Relaxed structures: Ga5AlN6

In Ga5AlN6, every Ga atom was replaced by B, Sc or In. Each began in the structure of Ga5AlN6, and the atoms and the lattice relaxed within its symmetry.

B5AlN6 (R3), relaxed in PBE (Quantum ESPRESSO):
{"group": "R3", "cell": {"a": 4.614, "c": 13.047}, "sites": [["Al", "3a", 0, 0, 0.6723], ["B", "3a", 0, 0, 0.0002], ["B", "3a", 0, 0, 0.3355], ["B", "9b", 0.001, 0.3475, 0.8316], ["N", "3a", 0, 0, 0.2105], ["N", "3a", 0, 0, 0.5332], ["N", "3a", 0, 0, 0.8705], ["N", "9b", 0.0028, 0.3792, 0.711]]}

In5AlN6 (R3), relaxed in PBE (Quantum ESPRESSO):
{"group": "R3", "cell": {"a": 6.055, "c": 16.944}, "sites": [["Al", "3a", 0, 0, 0.6669], ["In", "3a", 0, 0, 0.0049], ["In", "3a", 0, 0, 0.3308], ["In", "9b", 0.0008, 0.3422, 0.1671], ["N", "3a", 0, 0, 0.2025], ["N", "3a", 0, 0, 0.5522], ["N", "3a", 0, 0, 0.8783], ["N", "9b", 0.0334, 0.3612, 0.371]]}

Sc5AlN6 (R3), held on the lattice of Ga5AlN6, relaxed in PBE (Quantum ESPRESSO):
{"group": "R3", "cell": {"a": 5.547, "c": 15.635}, "sites": [["Al", "3a", 0, 0, 0.667], ["N", "3a", 0, 0, 0.1871], ["N", "3a", 0, 0, 0.5504], ["N", "3a", 0, 0, 0.8885], ["N", "9b", 0.0338, 0.3449, 0.3718], ["Sc", "3a", 0, 0, 0.0162], ["Sc", "3a", 0, 0, 0.3217], ["Sc", "9b", 0.0212, 0.3362, 0.5012]]}
